Relaxed structures: Mg3P2

In Mg3P2, one P atom in 16 (site 1 of 2) was replaced by Ge, As or Te. All runs used one cell of 40 atoms, in which the atoms and the lattice relaxed.

Mg3P2 (Ia-3), relaxed in LDA (VASP):
{"group": "Ia-3", "cell": {"a": 11.886}, "sites": [["Mg", "48e", 0.1035, 0.1366, 0.6298], ["P", "8a", 0, 0, 0], ["P", "24d", 0, 0.25, 0.2742]]}

Ge substituting for P (site 1 of 2) in Mg3P2 (Ia-3), 1 in 16, spin-polarized, relaxed in LDA (VASP):
{"group": "R-3", "cell": {"a": 16.911, "c": 10.259}, "sites": [["Ge", "3b", 0, 0, 0.5], ["Mg", "18f", 0.0016, 0.2672, 0.7609], ["Mg", "18f", 0.0057, 0.5194, 0.2534], ["Mg", "18f", 0.0684, 0.9043, 0.8959], ["Mg", "18f", 0.0779, 0.163, 0.3936], ["P", "9d", 0, 0.5, 0.5], ["P", "18f", 0.0078, 0.2444, 0.5164], ["P", "18f", 0.0747, 0.8999, 0.1502]]}

As substituting for P (site 1 of 2) in Mg3P2 (Ia-3), 1 in 16, relaxed in LDA (VASP):
{"group": "R-3", "cell": {"a": 16.844, "c": 10.307}, "sites": [["As", "3b", 0, 0, 0.5], ["Mg", "18f", 0.0006, 0.267, 0.7608], ["Mg", "18f", 0.0064, 0.5196, 0.254], ["Mg", "18f", 0.0689, 0.9045, 0.8973], ["Mg", "18f", 0.0766, 0.1612, 0.3905], ["P", "9d", 0, 0.5, 0.5], ["P", "18f", 0.0076, 0.2426, 0.517], ["P", "18f", 0.0752, 0.9002, 0.1498]]}

Te substituting for P (site 1 of 2) in Mg3P2 (Ia-3), 1 in 16, relaxed in LDA (VASP):
{"group": "R-3", "cell": {"a": 16.885, "c": 10.37}, "sites": [["Mg", "18f", 0.0022, 0.2688, 0.265], ["Mg", "18f", 0.0056, 0.5194, 0.7574], ["Mg", "18f", 0.0683, 0.9039, 0.3961], ["Mg", "18f", 0.0807, 0.1756, 0.8849], ["P", "9e", 0, 0.5, 0], ["P", "18f", 0.0053, 0.243, 0.0211], ["P", "18f", 0.0746, 0.8993, 0.6478], ["Te", "3a", 0, 0, 0]]}
